Computed properties of CuSe2F (C2221)

This crystal was derived from AuO2F (P21) by replacing Au by Cu, then replacing O by Se.

Method
Structure relaxed by PBEsol in the program GPAW. Relaxed separately: the machine-learned potential SevenNet-0.

Computing times, on virtual CPUs of a shared Intel Xeon server
Method | k-points | One run
PBEsol (GPAW) | 5×5×5 | 2.4 min on 4 CPUs
r2SCAN (GPAW) | 5×5×5 | 6.8 min on 4 CPUs
HSE06 (VASP) | 3×3×3 | not given
SevenNet-0 | n/a | under 1 s on 1 CPU
One run is the wall time to compute the 8-atom cell from scratch, at fixed geometry with those k-points, plus any analysis of its bands, orbitals and charges, which differs between methods.

Structure
data_CuSe2F
_symmetry_space_group_name_H-M 'C2221'
_symmetry_Int_Tables_number 20
_cell_length_a 6.543
_cell_length_b 7.743
_cell_length_c 5.538
_cell_angle_alpha 90
_cell_angle_beta 90
_cell_angle_gamma 90
loop_
_atom_site_label
_atom_site_fract_x
_atom_site_fract_y
_atom_site_fract_z
Se1 0.1471 0.3586 0.4513
F1 0.8869 0 0
Cu1 0 0.1664 0.75

Cu has 2 F at 2.03 and 4 Se at 2.42 to 2.57 Å.

Properties
Method | Formation energy (eV/atom) | Volume per atom (Å³)
PBEsol | −0.585 | 17.53
SevenNet-0 | −0.611 | 19.06

It has no band gap in PBEsol.

Stability
At 0 K, SevenNet-0 finds it unstable, with imaginary vibration at the zone centre (down to 49i cm⁻¹).